Relaxed structures from a DFT study of Ge on Dy's site in Dy2O3 (Ia-3)

They can include metastable forms and reference structures, such as a clean host or a free molecule. Learned potentials proposed many of the starting structures, and made any amorphous part.

A periodic cell (Dy31GeO48, charge +1), relaxed in r2SCAN:
80
Lattice="0 0 -10.5989 0 10.5989 0 10.5989 0 0" pbc="T T T"
Dy 7.988 2.246 -10.571
Dy 2.633 2.97 -10.558
O 9.283 9.34 -9.79
O 3.837 1.38 -9.558
O 6.824 3.913 -9.562
O 1.494 6.724 -9.567
O 9.785 1.315 -9.342
O 1.257 9.789 -9.285
O 1.043 3.839 -9.221
O 6.354 6.82 -9.246
O 4.179 9.108 -9.238
O 6.723 1.033 -9.106
O 3.922 4.248 -9.102
O 9.236 6.42 -9.109
Dy 0.031 7.99 -8.355
Dy 5.321 2.655 -8.293
Dy 2.97 0.045 -7.967
Dy 7.618 5.317 -7.958
Dy 8.351 10.566 -7.992
Dy 2.309 5.323 -7.944
Dy 0.042 2.633 -7.632
Dy 5.28 7.955 -7.621
O 1.379 1.043 -6.762
O 9.243 4.243 -6.824
O 3.919 6.358 -6.786
O 6.683 9.558 -6.829
O 4.247 1.498 -6.678
O 6.356 3.813 -6.682
O 1.04 6.826 -6.687
O 9.563 9.103 -6.725
O 9.106 1.362 -6.423
O 1.497 3.922 -6.354
O 6.783 6.678 -6.361
O 3.777 9.243 -6.358
Dy 5.298 -0.001 -5.302
Dy 10.597 -0.001 -5.301
Dy 2.656 2.309 -5.279
Dy 7.954 2.98 -5.321
Dy 5.298 5.299 -5.302
Dy 10.597 5.3 -5.302
Dy 2.643 7.618 -5.282
Dy 7.941 8.288 -5.325
O 9.099 6.676 -4.25
O 6.819 1.354 -4.247
O 3.813 3.92 -4.243
O 1.49 9.236 -4.182
O 1.034 1.496 -3.878
O 9.558 3.772 -3.916
O 4.241 6.785 -3.922
O 6.35 9.1 -3.925
O 3.913 1.04 -3.775
O 6.677 4.24 -3.818
O 1.353 6.354 -3.78
O 9.217 9.554 -3.841
Dy 5.317 2.644 -2.983
Dy 10.555 7.964 -2.972
Dy 8.287 5.275 -2.66
Dy 2.244 0.031 -2.61
Dy 2.98 5.281 -2.646
Dy 7.627 10.556 -2.637
Dy 5.275 7.942 -2.312
Dy 10.565 2.607 -2.248
O 1.361 4.179 -1.496
O 6.675 6.351 -1.501
O 3.874 9.565 -1.498
O 6.417 1.492 -1.365
O 4.242 3.778 -1.358
O 9.552 6.76 -1.383
O 9.338 0.81 -1.318
O 0.813 9.281 -1.262
O 9.102 3.876 -1.036
O 3.772 6.686 -1.041
O 6.76 9.219 -1.047
O 1.315 1.259 -0.813
Ge 0 0.002 0
Dy 5.298 0 -0.003
Dy 5.298 5.299 -0.003
Dy 10.597 5.299 -0.003
Dy 7.963 7.629 -0.045
Dy 2.607 8.353 -0.034

A periodic cell (Dy31GeO48, charge -1), relaxed in r2SCAN:
80
Lattice="0 0 -10.5989 0 10.5989 0 10.5989 0 0" pbc="T T T"
Dy 2.651 2.981 -10.595
Dy 0.014 5.29 -10.59
Dy 7.959 7.608 -10.579
O 3.806 1.361 -9.551
O 6.789 3.914 -9.568
O 1.513 6.68 -9.547
O 9.007 9.129 -9.42
O 1.068 3.807 -9.212
O 6.345 6.774 -9.223
O 4.256 9.079 -9.222
O 1.376 9.57 -9.178
O 6.643 1.009 -9.115
O 9.388 1.669 -9.103
O 3.939 4.249 -9.1
O 9.246 6.304 -9.088
Dy 5.316 2.632 -8.306
Dy 10.579 7.967 -8.305
Dy 2.994 0.002 -7.959
Dy 8.316 0.03 -7.982
Dy 7.618 5.269 -7.956
Dy 2.318 5.302 -7.946
Dy 10.583 2.65 -7.602
Dy 5.323 7.944 -7.606
O 1.379 1.033 -6.805
O 9.233 4.266 -6.766
O 3.947 6.34 -6.793
O 6.685 9.555 -6.795
O 4.256 1.484 -6.688
O 6.355 3.783 -6.668
O 1.056 6.803 -6.67
O 9.596 9.107 -6.646
O 3.804 9.22 -6.354
O 9.13 1.374 -6.273
O 1.519 3.944 -6.327
O 6.818 6.659 -6.346
Dy 0.006 0.004 -5.286
Dy 2.657 2.304 -5.311
Dy 7.971 2.989 -5.275
Dy 0.014 5.306 -5.295
Dy 5.316 5.291 -5.3
Dy 2.658 7.604 -5.299
Dy 7.969 8.298 -5.31
Dy 5.313 10.591 -5.315
O 6.778 1.371 -4.272
O 3.813 3.921 -4.261
O 9.118 6.682 -4.245
O 1.511 9.216 -4.241
O 6.338 9.082 -3.953
O 1.076 1.498 -3.934
O 9.58 3.824 -3.918
O 4.265 6.783 -3.932
O 3.937 1.036 -3.821
O 6.685 4.253 -3.79
O 1.383 6.348 -3.792
O 9.23 9.541 -3.798
Dy 5.301 2.636 -2.995
Dy 0 7.953 -2.985
Dy 7.606 0.013 -2.653
Dy 2.342 10.596 -2.656
Dy 3.001 5.288 -2.648
Dy 8.313 5.302 -2.636
Dy 0.012 2.632 -2.31
Dy 5.323 7.937 -2.318
O 9.102 1.232 -1.693
O 1.398 4.265 -1.474
O 6.678 6.329 -1.502
O 3.944 9.525 -1.509
O 6.278 1.464 -1.381
O 4.259 3.796 -1.375
O 9.573 6.811 -1.359
O 1.086 9.099 -1.354
O 1.56 1.352 -1.077
O 3.819 6.657 -1.052
O 6.805 9.21 -1.05
O 9.119 3.969 -1.024
Ge 0.234 10.451 -0.058
Dy 7.988 2.295 -0.028
Dy 5.316 5.279 -0.005
Dy 2.687 8.264 0
Dy 5.313 10.588 -0.007

A periodic cell (Dy31GeO48, atomic moments summing to 0.9 μB), relaxed in r2SCAN:
80
Lattice="0 0 -10.5989 0 10.5989 0 10.5989 0 0" pbc="T T T"
Dy 2.636 2.975 -10.585
Ge 10.557 0.062 -10.536
O 3.826 1.381 -9.559
O 6.808 3.923 -9.564
O 1.494 6.699 -9.563
O 9.139 9.27 -9.619
O 9.702 1.382 -9.308
O 1.042 3.822 -9.231
O 6.349 6.806 -9.247
O 4.229 9.12 -9.229
O 1.298 9.684 -9.203
O 6.708 1.05 -9.105
O 3.923 4.252 -9.11
O 9.232 6.372 -9.118
Dy 5.31 2.654 -8.298
Dy 0.007 7.987 -8.343
Dy 2.979 0.023 -7.972
Dy 2.303 5.313 -7.957
Dy 7.614 5.311 -7.964
Dy 8.312 10.573 -7.969
Dy 0.032 2.64 -7.621
Dy 5.289 7.954 -7.624
O 1.379 1.047 -6.779
O 9.233 4.242 -6.822
O 3.923 6.347 -6.804
O 6.674 9.555 -6.812
O 4.25 1.498 -6.678
O 6.351 3.81 -6.683
O 1.035 6.807 -6.693
O 9.559 9.1 -6.694
O 9.107 1.374 -6.395
O 1.496 3.919 -6.358
O 6.787 6.673 -6.361
O 3.794 9.233 -6.363
Dy 2.649 2.299 -5.283
Dy 7.952 2.982 -5.315
Dy 5.297 5.3 -5.307
Dy 10.594 5.295 -5.312
Dy 2.64 7.611 -5.308
Dy 7.947 8.285 -5.314
Dy 5.291 10.595 -5.299
Dy 10.597 10.596 -5.303
O 6.804 1.361 -4.258
O 3.805 3.924 -4.255
O 9.088 6.654 -4.273
O 1.489 9.233 -4.274
O 1.035 1.487 -3.899
O 9.555 3.781 -3.929
O 4.246 6.793 -3.934
O 6.346 9.096 -3.935
O 3.916 1.036 -3.794
O 6.67 4.244 -3.818
O 1.366 6.334 -3.818
O 9.221 9.552 -3.826
Dy 5.302 2.64 -2.994
Dy 10.595 7.95 -2.995
Dy 2.984 5.295 -2.652
Dy 8.29 5.283 -2.661
Dy 2.255 10.581 -2.61
Dy 7.622 10.578 -2.644
Dy 10.58 2.614 -2.274
Dy 5.288 7.949 -2.313
O 1.371 4.218 -1.499
O 6.671 6.343 -1.51
O 3.934 9.577 -1.501
O 9.246 0.982 -1.432
O 6.369 1.499 -1.372
O 4.244 3.788 -1.372
O 9.547 6.772 -1.393
O 1.083 9.043 -1.428
O 6.783 9.222 -1.055
O 9.103 3.909 -1.037
O 3.797 6.674 -1.049
O 1.391 1.304 -0.921
Dy 7.969 2.274 -0.001
Dy 0.004 5.309 -0.016
Dy 5.299 5.298 -0.012
Dy 7.962 7.62 -0.032
Dy 2.621 8.321 -0.036
Dy 5.303 10.594 -0.003

A periodic cell (Dy31GeO48, charge +1), relaxed in r2SCAN:
80
Lattice="0 0 -10.5989 0 10.5989 0 10.5989 0 0" pbc="T T T"
Dy 7.929 2.311 -10.594
Dy 2.61 2.974 -10.576
Dy 5.303 5.279 -10.591
Dy 7.956 7.611 -10.596
Dy 5.293 10.537 -10.575
O 6.791 3.921 -9.549
O 1.498 6.694 -9.544
O 9.168 9.233 -9.547
O 4.356 8.961 -9.379
O 3.539 1.129 -9.171
O 9.55 1.501 -9.224
O 1.038 3.82 -9.234
O 6.364 6.778 -9.221
O 6.637 1.038 -9.1
O 3.918 4.185 -9.092
O 9.245 6.363 -9.091
O 1.542 9.65 -8.97
Dy 0.015 7.937 -8.277
Dy 5.291 2.626 -8.218
Dy 8.295 0 -7.951
Dy 2.319 5.301 -7.953
Dy 7.612 5.299 -7.952
Ge 2.745 10.598 -7.951
Dy 5.288 7.972 -7.685
Dy 0.014 2.661 -7.626
O 1.544 0.949 -6.932
O 9.246 4.238 -6.811
O 3.918 6.412 -6.81
O 6.638 9.559 -6.803
O 6.366 3.822 -6.682
O 1.037 6.78 -6.669
O 9.55 9.098 -6.679
O 3.541 9.474 -6.726
O 4.361 1.644 -6.52
O 9.168 1.366 -6.355
O 1.499 3.906 -6.362
O 6.79 6.679 -6.356
Dy 5.293 0.062 -5.33
Dy 2.694 2.333 -5.287
Dy 7.957 2.989 -5.309
Dy 5.305 5.321 -5.312
Dy 10.593 5.288 -5.3
Dy 2.609 7.625 -5.328
Dy 7.93 8.287 -5.308
Dy 0.009 10.567 -5.296
O 6.789 1.361 -4.282
O 9.108 6.676 -4.254
O 1.515 9.225 -4.257
O 3.807 3.946 -4.24
O 1.037 1.489 -3.968
O 4.236 6.836 -3.962
O 9.553 3.801 -3.929
O 6.334 9.113 -3.935
O 3.928 1.038 -3.786
O 6.671 4.256 -3.818
O 1.391 6.362 -3.835
O 9.243 9.568 -3.818
Dy 5.299 2.65 -2.987
Dy 10.596 7.949 -2.983
Dy 2.311 0.001 -2.652
Dy 7.597 0 -2.652
Dy 2.99 5.298 -2.652
Dy 8.284 5.299 -2.652
Dy 10.597 2.649 -2.322
Dy 5.299 7.949 -2.318
O 9.243 1.03 -1.486
O 1.39 4.236 -1.471
O 6.671 6.343 -1.487
O 3.927 9.561 -1.519
O 6.334 1.486 -1.37
O 9.552 6.797 -1.374
O 4.237 3.763 -1.342
O 1.038 9.108 -1.336
O 3.806 6.654 -1.064
O 1.515 1.374 -1.047
O 9.108 3.921 -1.049
O 6.788 9.239 -1.022
Dy 0.009 0.032 -0.009
Dy 10.592 5.31 -0.004
Dy 2.695 8.267 -0.017

A periodic cell (Dy31GeO48, charge -1), relaxed in r2SCAN:
80
Lattice="0 0 -10.5989 0 10.5989 0 10.5989 0 0" pbc="T T T"
Dy 5.287 5.316 -10.583
Dy 7.931 7.618 -10.591
Dy 5.249 10.582 -10.562
O 3.764 1.38 -9.594
O 6.78 3.929 -9.566
O 1.483 6.696 -9.564
O 9.124 9.239 -9.567
O 4.327 8.957 -9.341
O 9.542 1.516 -9.244
O 1.027 3.82 -9.241
O 6.362 6.78 -9.213
O 6.661 1.043 -9.109
O 3.902 4.257 -9.111
O 9.236 6.362 -9.097
O 1.4 9.637 -9.104
Dy 5.255 2.622 -8.287
Dy 0.011 7.966 -8.3
Ge 2.785 0.005 -8.026
Dy 8.291 0.009 -7.963
Dy 2.295 5.307 -7.957
Dy 7.59 5.312 -7.953
Dy 10.589 2.667 -7.623
Dy 5.257 7.992 -7.589
O 1.373 1.046 -6.869
O 9.227 4.27 -6.799
O 3.91 6.311 -6.804
O 6.696 9.574 -6.813
O 6.368 3.831 -6.7
O 1.031 6.801 -6.681
O 9.559 9.109 -6.69
O 4.371 1.669 -6.542
O 9.108 1.378 -6.358
O 1.485 3.932 -6.356
O 6.783 6.683 -6.337
O 3.956 9.087 -6.119
Dy 5.277 0.02 -5.34
Dy 2.668 2.305 -5.335
Dy 7.934 2.995 -5.316
Dy 5.287 5.287 -5.318
Dy 10.589 5.309 -5.305
Dy 2.663 7.585 -5.281
Dy 7.931 8.309 -5.308
Dy 0.01 10.593 -5.325
O 3.786 3.927 -4.25
O 9.094 6.685 -4.26
O 1.476 9.216 -4.262
O 6.813 1.388 -4.239
O 1.027 1.493 -3.956
O 9.539 3.815 -3.937
O 4.26 6.759 -3.907
O 6.366 9.109 -3.915
O 3.911 1.049 -3.791
O 6.663 4.26 -3.813
O 1.35 6.332 -3.784
O 9.227 9.573 -3.82
Dy 5.291 2.64 -3
Dy 10.585 7.96 -2.998
Dy 2.295 0.004 -2.674
Dy 7.589 0.002 -2.651
Dy 8.273 5.31 -2.659
Dy 2.99 5.292 -2.648
Dy 10.585 2.658 -2.329
Dy 5.294 7.959 -2.318
O 9.213 1.061 -1.506
O 1.35 4.261 -1.506
O 6.663 6.349 -1.492
O 3.906 9.558 -1.525
O 6.324 1.49 -1.373
O 4.252 3.81 -1.374
O 9.534 6.805 -1.376
O 1.022 9.118 -1.375
O 1.477 1.388 -1.076
O 9.089 3.935 -1.054
O 3.79 6.67 -1.051
O 6.785 9.228 -1.04
Dy 10.591 0.03 -0.026
Dy 7.915 2.313 -0.01
Dy 2.641 2.998 -0.012
Dy 10.584 5.311 -0.011
Dy 2.665 8.3 -0.01

A periodic cell (Dy31GeO48, atomic moments summing to 0.9 μB), relaxed in r2SCAN:
80
Lattice="0 0 -10.5989 0 10.5989 0 10.5989 0 0" pbc="T T T"
Dy 2.615 2.982 -10.591
Dy 5.302 5.287 -10.585
Dy 7.944 7.614 -10.58
Dy 5.261 10.56 -10.559
O 6.788 3.92 -9.551
O 9.165 9.237 -9.557
O 1.494 6.703 -9.55
O 3.566 1.248 -9.371
O 4.318 8.994 -9.32
O 9.543 1.509 -9.236
O 1.03 3.823 -9.241
O 6.356 6.774 -9.217
O 6.638 1.041 -9.102
O 3.909 4.213 -9.105
O 9.245 6.365 -9.084
O 1.5 9.69 -9.025
Dy 0.024 7.953 -8.282
Dy 5.27 2.626 -8.243
Dy 8.296 -0.001 -7.956
Ge 2.785 0.058 -8.038
Dy 2.305 5.297 -7.95
Dy 7.604 5.307 -7.946
Dy 0.009 2.662 -7.636
Dy 5.262 7.983 -7.611
O 1.511 0.977 -6.971
O 9.239 4.243 -6.807
O 3.921 6.322 -6.8
O 6.682 9.561 -6.804
O 6.366 3.81 -6.684
O 1.041 6.786 -6.673
O 9.562 9.102 -6.688
O 4.341 1.603 -6.565
O 9.168 1.366 -6.36
O 1.493 3.9 -6.361
O 6.789 6.674 -6.336
O 3.799 9.2 -6.302
Dy 2.696 2.308 -5.314
Dy 7.954 2.977 -5.308
Dy 5.307 5.298 -5.304
Dy 10.597 5.295 -5.302
Dy 2.658 7.597 -5.298
Dy 7.941 8.292 -5.308
Dy 0.027 10.556 -5.317
Dy 5.262 10.597 -5.337
O 6.804 1.366 -4.256
O 9.108 6.675 -4.253
O 3.803 3.923 -4.247
O 1.49 9.206 -4.244
O 1.038 1.484 -3.984
O 9.551 3.803 -3.934
O 4.259 6.782 -3.919
O 6.36 9.094 -3.917
O 3.919 1.039 -3.787
O 6.676 4.244 -3.81
O 1.365 6.325 -3.79
O 9.242 9.573 -3.823
Dy 5.301 2.633 -2.995
Dy 10.596 7.947 -2.988
Dy 8.281 5.3 -2.654
Dy 2.306 10.592 -2.666
Dy 7.589 10.596 -2.651
Dy 2.995 5.287 -2.646
Dy 10.592 2.647 -2.33
Dy 5.301 7.948 -2.307
O 9.227 1.041 -1.496
O 1.368 4.244 -1.487
O 6.672 6.343 -1.485
O 3.917 9.559 -1.508
O 6.319 1.482 -1.361
O 4.243 3.771 -1.353
O 9.539 6.801 -1.37
O 1.032 9.107 -1.34
O 1.495 1.379 -1.077
O 9.104 3.923 -1.051
O 3.803 6.659 -1.045
O 6.781 9.234 -1.013
Dy 0.007 0.04 -0.017
Dy 7.921 2.311 -0.005
Dy 10.588 5.313 -0.008
Dy 2.687 8.287 -0.009

A periodic cell (Dy31GeO48, charge -1), relaxed in r2SCAN:
80
Lattice="0 0 -10.5989 0 10.5989 0 10.5989 0 0" pbc="T T T"
Dy 2.637 2.981 -10.582
Dy 10.593 5.289 -10.588
Dy 7.937 7.605 -10.57
Dy 2.638 8.299 -10.576
Dy 5.301 10.588 -10.597
O 3.784 1.361 -9.556
O 6.77 3.918 -9.569
O 1.488 6.661 -9.57
O 8.922 9.106 -9.375
O 1.054 3.803 -9.213
O 6.322 6.765 -9.219
O 4.274 9.088 -9.224
O 6.627 1.023 -9.107
O 9.382 1.679 -9.107
O 3.911 4.244 -9.103
O 9.226 6.285 -9.109
O 1.423 9.482 -9.068
Dy 5.298 2.634 -8.301
Dy 10.56 7.992 -8.312
Dy 8.304 0.034 -7.975
Dy 2.296 5.312 -7.951
Dy 7.606 5.275 -7.963
Dy 2.978 10.583 -7.953
Dy 10.577 2.653 -7.595
Dy 5.322 7.959 -7.603
O 1.379 1.05 -6.791
O 9.219 4.271 -6.765
O 3.934 6.346 -6.8
O 6.677 9.569 -6.78
O 4.255 1.497 -6.671
O 6.34 3.792 -6.671
O 1.036 6.801 -6.675
O 9.584 9.116 -6.631
O 9.126 1.384 -6.268
O 1.508 3.952 -6.325
O 6.807 6.665 -6.343
O 3.809 9.223 -6.337
Dy 0.001 0.01 -5.29
Dy 5.31 0.001 -5.306
Dy 2.651 2.314 -5.307
Dy 7.955 2.995 -5.283
Dy 5.302 5.298 -5.3
Dy 10.597 5.314 -5.299
Dy 2.643 7.608 -5.31
Dy 7.957 8.306 -5.306
O 6.787 1.374 -4.252
O 3.806 3.931 -4.253
O 9.106 6.687 -4.243
O 1.506 9.22 -4.24
O 1.067 1.505 -3.922
O 9.559 3.823 -3.92
O 4.247 6.791 -3.932
O 6.338 9.095 -3.93
O 3.932 1.047 -3.809
O 6.671 4.26 -3.796
O 1.369 6.353 -3.791
O 9.227 9.548 -3.793
Dy 5.3 2.646 -2.991
Dy 10.587 7.96 -2.975
Dy 2.326 0 -2.665
Dy 7.61 0.003 -2.638
Dy 2.987 5.294 -2.643
Dy 8.29 5.311 -2.641
Dy 10.585 2.649 -2.319
Dy 5.294 7.944 -2.306
O 9.192 1.129 -1.591
O 1.379 4.238 -1.487
O 6.65 6.326 -1.504
O 3.921 9.546 -1.501
O 6.307 1.471 -1.383
O 4.24 3.789 -1.369
O 9.557 6.806 -1.361
O 1.049 9.15 -1.365
O 6.784 9.211 -1.055
O 1.48 1.329 -1.041
O 9.099 3.947 -1.049
O 3.792 6.666 -1.044
Ge 0.164 0.007 -0.173
Dy 7.966 2.297 -0.008
Dy 5.288 5.29 -0.001

A periodic cell (Dy31GeO48, charge -1), relaxed in r2SCAN:
80
Lattice="0 0 -10.5989 0 10.5989 0 10.5989 0 0" pbc="T T T"
Dy 5.329 0.003 -10.596
Dy 2.633 8.31 -10.573
O 3.812 1.377 -9.57
O 6.781 3.932 -9.568
O 1.491 6.638 -9.585
O 8.886 9.102 -9.365
O 9.605 1.466 -9.338
O 1.048 3.796 -9.254
O 6.331 6.767 -9.236
O 4.338 9.131 -9.222
O 6.69 1.085 -9.107
O 3.914 4.246 -9.125
O 9.231 6.284 -9.136
O 1.49 9.4 -8.956
Dy 5.292 2.654 -8.299
Dy 10.574 7.98 -8.319
Dy 2.298 5.306 -7.976
Dy 7.609 5.302 -7.972
Dy 3.004 10.579 -7.961
Dy 8.283 10.589 -7.958
Dy 0.027 2.631 -7.641
Dy 5.33 7.962 -7.616
O 1.394 1.055 -6.799
O 9.231 4.236 -6.83
O 3.934 6.343 -6.825
O 6.681 9.573 -6.775
O 4.274 1.512 -6.658
O 6.344 3.814 -6.686
O 1.032 6.777 -6.699
O 9.575 9.11 -6.635
O 9.133 1.395 -6.373
O 1.494 3.916 -6.373
O 6.81 6.678 -6.352
O 3.837 9.219 -6.343
Dy 0.016 0.006 -5.317
Dy 5.297 -0.001 -5.295
Dy 2.656 2.306 -5.299
Dy 7.953 2.991 -5.328
Dy 5.301 5.312 -5.314
Dy 10.596 5.298 -5.337
Dy 2.64 7.607 -5.343
Dy 7.966 8.305 -5.299
O 6.805 1.375 -4.265
O 3.807 3.941 -4.267
O 9.101 6.66 -4.288
O 1.503 9.235 -4.326
O 9.548 3.809 -3.956
O 1.051 1.498 -3.923
O 1.382 6.318 -3.855
O 4.256 6.816 -3.947
O 6.356 9.109 -3.926
O 3.923 1.047 -3.798
O 6.672 4.257 -3.829
O 9.239 9.568 -3.796
Dy 5.3 2.65 -3.006
Dy 0.032 7.944 -3.012
Dy 2.997 5.325 -2.658
Dy 8.288 5.314 -2.674
Dy 7.615 10.592 -2.656
Dy 2.284 10.56 -2.616
Dy 0.011 2.678 -2.336
Dy 5.29 7.965 -2.305
O 9.221 1.114 -1.502
O 1.385 4.257 -1.523
O 6.653 6.333 -1.529
O 1.276 8.899 -1.537
O 3.978 9.606 -1.489
O 6.358 1.514 -1.388
O 4.244 3.797 -1.389
O 9.545 6.799 -1.405
O 9.1 3.943 -1.069
O 6.814 9.23 -1.07
O 1.397 1.368 -1.028
O 3.822 6.675 -1.048
Ge 10.443 0.228 -0.118
Dy 7.938 2.344 -0.022
Dy 2.636 2.973 -0.013
Dy 0.005 5.319 -0.029
Dy 5.289 5.304 -0.016
Dy 7.952 7.598 -0.007

A periodic cell (Dy63GeO96, charge +1), relaxed in r2SCAN:
160
Lattice="-10.5989 -10.5989 0 -10.5989 0 -10.5989 0 -10.5989 -10.5989" pbc="T T T"
O -11.909 -11.855 -20.39
O -14.838 -14.38 -19.838
O -17.281 -16.95 -19.702
Dy -13.58 -15.88 -18.553
Dy -12.847 -10.63 -18.59
Dy -15.899 -13.246 -18.208
Dy -10.56 -7.968 -18.229
O -17.276 -14.846 -17.386
O -14.507 -11.639 -17.42
O -9.222 -9.557 -17.374
O -16.95 -19.702 -17.281
O -14.846 -17.386 -17.276
O -11.642 -12.098 -17.325
O -14.406 -14.525 -16.951
O -12.101 -9.235 -17.026
O -19.702 -17.281 -16.95
Dy -13.246 -18.208 -15.899
Dy -15.897 -15.897 -15.897
Dy -18.552 -13.58 -15.879
Dy -13.251 -12.91 -15.912
Dy -10.601 -10.599 -15.899
Dy -7.944 -8.293 -15.886
Dy -10.598 -5.3 -15.897
O -12.102 -14.535 -14.856
O -9.116 -11.97 -14.858
O -14.395 -9.233 -14.856
O -14.38 -19.838 -14.838
O -17.386 -17.276 -14.846
O -11.639 -17.421 -14.506
O -16.951 -14.407 -14.525
O -14.856 -12.102 -14.534
O -9.563 -9.108 -14.527
O -11.643 -6.802 -14.533
O -14.525 -16.951 -14.407
O -9.233 -14.856 -14.395
O -19.838 -14.839 -14.38
O -11.976 -11.645 -14.424
O -6.664 -9.554 -14.395
Dy -15.879 -18.553 -13.58
Dy -10.607 -13.25 -13.592
Dy -12.91 -15.912 -13.251
Dy -12.905 -5.311 -13.253
Dy -18.208 -15.899 -13.245
Dy -13.592 -10.607 -13.25
Dy -8.295 -10.599 -13.248
Dy -2.968 -10.638 -13.229
Dy -15.912 -13.252 -12.91
Dy -5.311 -13.254 -12.905
Dy -10.598 -7.949 -12.902
Dy -10.63 -18.59 -12.847
O -9.235 -17.027 -12.101
O -14.535 -14.857 -12.102
O -17.325 -11.642 -12.099
O -6.671 -11.635 -12.089
O -11.973 -9.556 -12.097
O -9.227 -6.339 -12.081
O -11.645 -14.424 -11.976
O -9.556 -12.097 -11.973
O -14.858 -9.116 -11.97
O -4.171 -9.096 -11.963
O -6.341 -6.802 -11.964
O -11.64 -3.824 -11.975
O -11.855 -20.389 -11.909
O -20.388 -11.91 -11.856
O -12.098 -17.325 -11.642
O -17.42 -14.507 -11.639
O -6.802 -14.534 -11.643
O -14.424 -11.977 -11.645
O -3.823 -11.975 -11.64
O -9.1 -9.224 -11.641
O -12.089 -6.671 -11.635
Dy -7.968 -18.23 -10.56
Dy -10.599 -15.9 -10.601
Dy -13.25 -13.592 -10.606
Dy -7.949 -12.902 -10.598
Dy -18.59 -12.847 -10.63
Dy -15.899 -10.601 -10.599
Dy -10.598 -10.598 -10.597
Dy -5.298 -10.596 -10.599
Dy -2.608 -8.35 -10.567
Dy -13.248 -8.296 -10.599
Dy -7.947 -7.605 -10.591
Dy -10.599 -5.298 -10.596
Dy -5.299 -5.299 -10.597
Dy -13.229 -2.968 -10.637
O -9.108 -14.527 -9.563
O -12.097 -11.973 -9.556
O -17.374 -9.222 -9.557
O -6.774 -9.221 -9.551
O -14.395 -6.664 -9.554
O -3.777 -6.691 -9.558
O -9.099 -3.873 -9.556
O -0.808 -9.288 -9.342
O -9.342 -0.807 -9.288
O -9.557 -17.374 -9.222
O -14.856 -14.395 -9.232
O -17.026 -12.101 -9.234
O -6.339 -12.081 -9.227
O -11.641 -9.1 -9.224
O -9.552 -6.773 -9.221
O -11.97 -14.858 -9.116
O -9.224 -11.641 -9.1
O -14.527 -9.563 -9.108
O -3.872 -9.556 -9.099
O -6.662 -6.341 -9.094
O -11.962 -4.171 -9.096
Dy -10.567 -2.608 -8.35
Dy -10.599 -13.248 -8.295
Dy -15.886 -7.944 -8.292
Dy -5.285 -7.946 -8.287
Dy -18.229 -10.559 -7.968
Dy -2.989 -5.298 -7.951
Dy -8.292 -15.886 -7.944
Dy -12.902 -10.598 -7.949
Dy -7.605 -10.591 -7.947
Dy -8.287 -5.285 -7.946
Dy -10.59 -7.947 -7.605
Dy -5.318 -2.644 -7.617
O -14.534 -11.643 -6.801
O -9.221 -9.552 -6.774
O -1.359 -6.358 -6.816
O -11.964 -6.341 -6.801
O -6.672 -4.246 -6.79
O -9.554 -14.396 -6.663
O -11.635 -12.089 -6.67
O -6.341 -9.095 -6.662
O -4.247 -6.791 -6.672
O -9.558 -3.777 -6.69
O -3.811 -3.921 -6.351
O -6.817 -1.359 -6.358
O -6.801 -11.965 -6.341
O -12.082 -9.227 -6.339
O -9.095 -6.662 -6.341
Dy -13.254 -12.905 -5.311
Dy -10.596 -10.599 -5.298
Dy -5.299 -10.599 -5.298
Dy -7.946 -8.287 -5.284
Dy -2.644 -7.617 -5.318
Dy -10.598 -5.299 -5.298
Dy -5.3 -5.3 -5.3
Dy -7.952 -2.989 -5.298
Dy -5.299 0 -5.298
O -9.096 -11.963 -4.171
O -6.791 -6.672 -4.246
O -1.495 -3.917 -4.247
O -9.556 -9.099 -3.872
O -6.351 -3.811 -3.921
O -4.247 -1.495 -3.916
O -11.975 -11.64 -3.823
O -6.69 -9.558 -3.777
O -3.921 -6.352 -3.811
Dy -10.637 -13.229 -2.968
Dy -5.298 -7.952 -2.989
Dy -8.351 -10.568 -2.607
Dy -7.617 -5.318 -2.644
O -3.916 -4.248 -1.495
O -6.358 -6.817 -1.359
O -9.288 -9.342 -0.807
Dy -5.299 -5.299 0.001
Ge 0.001 0.001 0.001
